Relaxed structures: BP

In BP, one P atom in 18 was replaced by C or Si. All runs used one cell of 36 atoms, in which the atoms and the lattice relaxed.

C substituting for P in BP (P63/mmc), 1 in 18, relaxed in rev-vdW-DF2 (VASP):
{"group": "R3m", "cell": {"a": 9.546, "c": 21.377}, "sites": [["B", "9b", 0.1901, 0.095, 0.8612], ["B", "9b", 0.2214, 0.4428, 0.1946], ["B", "9b", 0.2221, 0.4442, 0.861], ["B", "9b", 0.2222, 0.1111, 0.695], ["B", "9b", 0.2222, 0.4444, 0.0277], ["B", "9b", 0.2222, 0.4444, 0.6938], ["C", "3a", 0, 0, 0.8612], ["P", "3a", 0, 0, 0.1942], ["P", "3a", 0, 0, 0.5281], ["P", "9b", 0.1111, 0.5555, 0.0276], ["P", "9b", 0.1111, 0.2222, 0.027], ["P", "9b", 0.1111, 0.2222, 0.6952], ["P", "18c", 0.0072, 0.3401, 0.5278]]}

Si substituting for P in BP (P63/mmc), 1 in 18, spin-polarized, relaxed in rev-vdW-DF2 (VASP):
{"group": "R3m", "cell": {"a": 9.662, "c": 21.127}, "sites": [["B", "9b", 0.2185, 0.437, 0.5278], ["B", "9b", 0.2221, 0.4441, 0.1946], ["B", "9b", 0.2221, 0.4441, 0.861], ["B", "9b", 0.2221, 0.1111, 0.6944], ["B", "9b", 0.2221, 0.1111, 0.3607], ["B", "9b", 0.2222, 0.1111, 0.028], ["P", "3a", 0, 0, 0.1942], ["P", "3a", 0, 0, 0.5282], ["P", "9b", 0.1111, 0.2221, 0.6945], ["P", "9b", 0.1111, 0.2222, 0.3608], ["P", "9b", 0.1111, 0.2222, 0.0281], ["P", "18c", 0.0015, 0.3343, 0.1945], ["Si", "3a", 0, 0, 0.8609]]}
